Relaxed structures: Co2Al2Ge

In Co2Al2Ge, every Co atom was replaced by Mn, Ni, Ru or Ir. Each began in the structure of Co2Al2Ge, and the atoms and the lattice relaxed within its symmetry.

Co2Al2Ge (P-3m1), relaxed in BEEF-vdW (VASP):
{"group": "P-3m1", "cell": {"a": 3.99, "c": 4.959}, "sites": [["Al", "2d", "1/3", "2/3", 0.6398], ["Co", "2d", "1/3", "2/3", 0.1423], ["Ge", "1a", 0, 0, 0]]}

Co2Al2Ge (P-3m1), relaxed in HISS (our DFT code):
{"group": "P-3m1", "cell": {"a": 3.898, "c": 4.861}, "sites": [["Al", "2d", "1/3", "2/3", 0.6445], ["Co", "2d", "1/3", "2/3", 0.141], ["Ge", "1a", 0, 0, 0]]}

Mn2Al2Ge (P-3m1), spin-polarized, relaxed in PBEsol (our DFT code):
{"group": "P-3m1", "cell": {"a": 4.072, "c": 5.01}, "sites": [["Al", "2d", "1/3", "2/3", 0.6249], ["Ge", "1a", 0, 0, 0], ["Mn", "2d", "1/3", "2/3", 0.1155]]}

Mn2Al2Ge (P-3m1), spin-polarized, relaxed in BEEF-vdW (VASP):
{"group": "P-3m1", "cell": {"a": 4.134, "c": 5.084}, "sites": [["Al", "2d", "1/3", "2/3", 0.6248], ["Ge", "1a", 0, 0, 0], ["Mn", "2d", "1/3", "2/3", 0.1187]]}

Mn2Al2Ge (P-3m1), spin-polarized, relaxed in HSE06 (our DFT code) (doubtful):
{"group": "P-3m1", "cell": {"a": 4.294, "c": 5.397}, "sites": [["Al", "2d", "1/3", "2/3", 0.6263], ["Ge", "1a", 0, 0, 0], ["Mn", "2d", "1/3", "2/3", 0.1414]]}

Ni2Al2Ge (P-3m1), relaxed in PBEsol (our DFT code):
{"group": "P-3m1", "cell": {"a": 3.976, "c": 4.921}, "sites": [["Al", "2d", "1/3", "2/3", 0.6447], ["Ge", "1a", 0, 0, 0], ["Ni", "2d", "1/3", "2/3", 0.1511]]}

Ni2Al2Ge (P-3m1), relaxed in BEEF-vdW (VASP):
{"group": "P-3m1", "cell": {"a": 4.034, "c": 4.983}, "sites": [["Al", "2d", "1/3", "2/3", 0.6445], ["Ge", "1a", 0, 0, 0], ["Ni", "2d", "1/3", "2/3", 0.154]]}

Ni2Al2Ge (P-3m1), relaxed in HSE06 (our DFT code):
{"group": "P-3m1", "cell": {"a": 3.976, "c": 4.928}, "sites": [["Al", "2d", "1/3", "2/3", 0.6466], ["Ge", "1a", 0, 0, 0], ["Ni", "2d", "1/3", "2/3", 0.1531]]}

Ru2Al2Ge (P-3m1), relaxed in PBEsol (our DFT code):
{"group": "P-3m1", "cell": {"a": 4.156, "c": 5.11}, "sites": [["Al", "2d", "1/3", "2/3", 0.6306], ["Ge", "1a", 0, 0, 0], ["Ru", "2d", "1/3", "2/3", 0.1402]]}

Ru2Al2Ge (P-3m1), relaxed in BEEF-vdW (VASP):
{"group": "P-3m1", "cell": {"a": 4.207, "c": 5.165}, "sites": [["Al", "2d", "1/3", "2/3", 0.6305], ["Ge", "1a", 0, 0, 0], ["Ru", "2d", "1/3", "2/3", 0.1422]]}

Ru2Al2Ge (P-3m1), relaxed in HSE06 (our DFT code):
{"group": "P-3m1", "cell": {"a": 4.152, "c": 5.093}, "sites": [["Al", "2d", "1/3", "2/3", 0.631], ["Ge", "1a", 0, 0, 0], ["Ru", "2d", "1/3", "2/3", 0.141]]}

Ir2Al2Ge (P-3m1), relaxed in PBEsol (our DFT code):
{"group": "P-3m1", "cell": {"a": 4.147, "c": 5.209}, "sites": [["Al", "2d", "1/3", "2/3", 0.6351], ["Ge", "1a", 0, 0, 0], ["Ir", "2d", "1/3", "2/3", 0.1558]]}

Ir2Al2Ge (P-3m1), relaxed in BEEF-vdW (VASP):
{"group": "P-3m1", "cell": {"a": 4.188, "c": 5.282}, "sites": [["Al", "2d", "1/3", "2/3", 0.6345], ["Ge", "1a", 0, 0, 0], ["Ir", "2d", "1/3", "2/3", 0.1597]]}

Ir2Al2Ge (P-3m1), relaxed in HISS (our DFT code):
{"group": "P-3m1", "cell": {"a": 4.133, "c": 5.17}, "sites": [["Al", "2d", "1/3", "2/3", 0.6346], ["Ge", "1a", 0, 0, 0], ["Ir", "2d", "1/3", "2/3", 0.1536]]}

Ir2Al2Ge (P-3m1), relaxed in HSE06 (our DFT code):
{"group": "P-3m1", "cell": {"a": 4.147, "c": 5.197}, "sites": [["Al", "2d", "1/3", "2/3", 0.6348], ["Ge", "1a", 0, 0, 0], ["Ir", "2d", "1/3", "2/3", 0.155]]}

Ru2Al2Ge (P-3m1), held on the lattice of Co2Al2Ge, relaxed in r2SCAN (our DFT code):
{"group": "P-3m1", "cell": {"a": 3.944, "c": 4.907}, "sites": [["Al", "2d", "1/3", "2/3", 0.6322], ["Ge", "1a", 0, 0, 0], ["Ru", "2d", "1/3", "2/3", 0.1488]]}

Ru2Al2Ge (P-3m1), held on the lattice of Co2Al2Ge, relaxed in PBEsol (our DFT code):
{"group": "P-3m1", "cell": {"a": 3.938, "c": 4.907}, "sites": [["Al", "2d", "1/3", "2/3", 0.6319], ["Ge", "1a", 0, 0, 0], ["Ru", "2d", "1/3", "2/3", 0.1479]]}

Ru2Al2Ge (P-3m1), held on the lattice of Co2Al2Ge, relaxed in BEEF-vdW (VASP):
{"group": "P-3m1", "cell": {"a": 3.99, "c": 4.959}, "sites": [["Al", "2d", "1/3", "2/3", 0.6322], ["Ge", "1a", 0, 0, 0], ["Ru", "2d", "1/3", "2/3", 0.1492]]}

Ru2Al2Ge (P-3m1), held on the lattice of Co2Al2Ge, relaxed in HSE06 (our DFT code):
{"group": "P-3m1", "cell": {"a": 3.924, "c": 4.888}, "sites": [["Al", "2d", "1/3", "2/3", 0.6325], ["Ge", "1a", 0, 0, 0], ["Ru", "2d", "1/3", "2/3", 0.1492]]}
